Computed properties of Cd6S4TeSe (C2)

Cd6S4TeSe was modelled from Pb3S2Se (C2/c) by replacing Pb by Cd, then replacing 50% of the Se by Te in an ordered pattern.

We optimised the atoms and lattice with plane-wave r2SCAN in VASP, keeping the symmetry. We then ran the hybrid HSE06 (VASP) on the result. For comparison we relaxed it with PBEsol (VASP).

Computing times, on virtual CPUs of a shared Intel Xeon server
Method | k-points | One run
r2SCAN (VASP) | 5×5×4 | not given
r2SCAN (GPAW) | 5×5×4 | 13 min on 8 CPUs
PBEsol (VASP) | 5×5×4 | not given
LAK (VASP) | 5×5×4 | not given
MS0 (VASP) | 5×5×4 | not given
HSE06 (VASP) | 3×3×2 | not given
HSE03 (VASP) | 3×3×2 | not given
One run is the wall time to compute the 12-atom cell from scratch, at fixed geometry with those k-points, plus any analysis of its bands, orbitals and charges, which differs between methods.

A machine-learned potential finds that this structure, once disturbed, distorts and gains at least 34 meV per atom. Spin-orbit coupling is left out of the properties listed below, though the crystal holds Te. The formation energy's elemental references include the S8 molecule.

Property | Method and value
Band gap (eV) | r2SCAN gives 0.03, HSE06 gives 0.36, PBEsol gives 0.00
Formation energy (eV/atom) | r2SCAN gives −0.622, PBEsol gives −0.453
Volume per atom (Å³) | r2SCAN gives 22.19, PBEsol gives 21.52

The r2SCAN gap is so narrow that the bands may be crossed or inverted.

At 0 K, the machine-learned potential PET-OMAD-S+D3(BJ) finds no imaginary vibration at the zone centre.

The crystal is monoclinic (C2). Its primitive cell in POSCAR format:
Cd6S4TeSe
1.0
3.4374 -5.982 0.0025
3.4374 5.982 0.0025
-2.2873 0 6.4733
S Te Se Cd
4 1 1 6
Direct
0.7575 0.2425 0.75
0.2415 0.7585 0.25
0.0894 0.9106 0.75
0.9044 0.0956 0.25
0.4233 0.5767 0.75
0.5759 0.4241 0.25
0.9851 0.4977 0.4946
0.5023 0.0149 0.0054
0.1402 0.3095 0.0029
0.8599 0.6701 0.0014
0.6905 0.8598 0.4971
0.3299 0.1401 0.4986

Cd has 4 S at 2.60 to 2.98, 1 Se at 2.78 to 2.89 and 1 Te at 2.90 to 2.96 Å.